Relaxed structures: Sc2Rh3Ga

Films of Sc2Rh3Ga with (10-10) faces were cut to different thicknesses. Each has the bulk's composition, and bare surfaces. Indices refer to the conventional cell of the ordered crystal (P-3m1). On the cubic axes of the simpler crystal in which Sc and Ga aren't told apart, (10-10) is of the type {211}. The in-plane lattice was held at the bulk's, and all atoms relaxed.

The (10-10) surface of Sc2Rh3Ga (P-3m1), 3.8 Å film, relaxed in r2SCAN:
12
Lattice="4.4305 0 0 0 10.8471 0 0 0 15.5424" pbc="T T F"
Sc 0 2.026 6.315
Rh 0 4.631 6.584
Ga 0 7.205 6.685
Rh 0 9.696 6.942
Rh 2.215 2.729 7.645
Sc 2.215 0 7.771
Sc 2.215 5.424 7.771
Rh 2.215 8.118 7.897
Rh 0 1.151 8.6
Ga 0 3.642 8.857
Rh 0 6.216 8.958
Sc 0 8.822 9.227

The (10-10) surface of Sc2Rh3Ga (P-3m1), 3.8 Å film, relaxed in PBEsol:
12
Lattice="4.4036 0 0 0 10.773 0 0 0 15.5424" pbc="T T F"
Sc 0 2.002 6.305
Rh 0 4.573 6.608
Ga 0 7.154 6.658
Rh 0 9.626 6.957
Rh 2.202 2.713 7.635
Sc 2.202 0 7.771
Sc 2.202 5.387 7.771
Rh 2.202 8.06 7.907
Rh 0 1.147 8.586
Ga 0 3.619 8.885
Rh 0 6.2 8.935
Sc 0 8.771 9.237

The (10-10) surface of Sc2Rh3Ga (P-3m1), 7.6 Å film, relaxed in r2SCAN:
24
Lattice="4.4305 0 0 0 10.8471 0 0 0 19.3559" pbc="T T F"
Sc 0 1.877 6.458
Rh 0 4.588 6.717
Ga 0 7.198 6.684
Rh 0 9.764 6.725
Rh 2.215 2.618 7.676
Sc 2.215 5.38 7.664
Sc 2.215 10.703 7.668
Rh 2.215 8.003 7.858
Rh 0 0.928 8.956
Ga 0 3.62 9.04
Rh 0 6.27 9.13
Sc 0 8.935 9.145
Sc 2.215 1.912 10.211
Rh 2.215 4.577 10.226
Ga 2.215 7.227 10.315
Rh 2.215 9.919 10.4
Rh 0 2.844 11.498
Sc 0 0.144 11.688
Sc 0 5.467 11.691
Rh 0 8.23 11.68
Rh 2.215 1.083 12.631
Rh 2.215 6.259 12.639
Ga 2.215 3.65 12.672
Sc 2.215 8.97 12.898

The (10-10) surface of Sc2Rh3Ga (P-3m1), 7.6 Å film, relaxed in PBEsol:
24
Lattice="4.4036 0 0 0 10.773 0 0 0 19.3559" pbc="T T F"
Sc 0 1.854 6.472
Rh 0 4.529 6.741
Ga 0 7.139 6.683
Rh 0 9.693 6.747
Rh 2.202 2.606 7.689
Sc 2.202 5.352 7.669
Sc 2.202 10.639 7.687
Rh 2.202 7.962 7.854
Rh 0 0.92 8.96
Ga 0 3.586 9.056
Rh 0 6.224 9.13
Sc 0 8.873 9.145
Sc 2.202 1.9 10.211
Rh 2.202 4.549 10.226
Ga 2.202 7.187 10.3
Rh 2.202 9.853 10.396
Rh 0 2.811 11.502
Sc 0 0.134 11.669
Sc 0 5.421 11.687
Rh 0 8.167 11.667
Rh 2.202 1.08 12.609
Rh 2.202 6.244 12.615
Ga 2.202 3.634 12.672
Sc 2.202 8.919 12.884

The (10-10) surface of Sc2Rh3Ga (P-3m1), 11.4 Å film, relaxed in r2SCAN:
36
Lattice="4.4305 0 0 0 10.8471 0 0 0 23.1694" pbc="T T F"
Sc 0 1.892 6.471
Ga 0 7.214 6.649
Rh 0 4.623 6.718
Rh 0 9.816 6.693
Sc 2.215 10.723 7.643
Rh 2.215 2.639 7.718
Sc 2.215 5.376 7.7
Rh 2.215 7.998 7.799
Rh 0 0.929 8.97
Ga 0 3.614 9.033
Rh 0 6.282 9.106
Sc 0 8.919 9.07
Sc 2.215 1.901 10.246
Rh 2.215 4.547 10.299
Ga 2.215 7.213 10.313
Rh 2.215 9.908 10.32
Rh 0 2.743 11.535
Sc 0 0 11.585
Sc 0 5.424 11.585
Rh 0 8.104 11.634
Rh 2.215 0.939 12.85
Ga 2.215 3.634 12.856
Rh 2.215 6.3 12.871
Sc 2.215 8.946 12.924
Sc 0 1.928 14.099
Rh 0 4.565 14.063
Ga 0 7.233 14.136
Rh 0 9.918 14.2
Rh 2.215 2.85 15.371
Sc 2.215 0.124 15.527
Sc 2.215 5.471 15.469
Rh 2.215 8.208 15.452
Rh 0 1.032 16.476
Ga 0 3.633 16.52
Rh 0 6.224 16.452
Sc 0 8.955 16.698

The (10-10) surface of Sc2Rh3Ga (P-3m1), 11.4 Å film, relaxed in PBEsol:
36
Lattice="4.4036 0 0 0 10.773 0 0 0 23.1694" pbc="T T F"
Sc 0 1.871 6.497
Ga 0 7.158 6.662
Rh 0 9.742 6.726
Rh 0 4.565 6.753
Rh 2.202 2.625 7.742
Sc 2.202 5.351 7.713
Sc 2.202 10.657 7.673
Rh 2.202 7.959 7.816
Rh 0 0.92 8.983
Ga 0 3.583 9.059
Rh 0 6.235 9.117
Sc 0 8.859 9.083
Sc 2.202 1.882 10.256
Rh 2.202 4.513 10.306
Ga 2.202 7.165 10.321
Rh 2.202 9.845 10.326
Rh 0 2.721 11.541
Sc 0 0 11.585
Sc 0 5.387 11.585
Rh 0 8.052 11.629
Rh 2.202 0.928 12.843
Ga 2.202 3.608 12.849
Rh 2.202 6.26 12.864
Sc 2.202 8.891 12.914
Sc 0 1.914 14.086
Rh 0 4.538 14.053
Ga 0 7.191 14.111
Rh 0 9.853 14.187
Rh 2.202 2.814 15.353
Rh 2.202 8.148 15.427
Sc 2.202 0.116 15.497
Sc 2.202 5.422 15.457
Rh 0 1.031 16.443
Rh 0 6.208 16.417
Ga 0 3.615 16.507
Sc 0 8.902 16.672
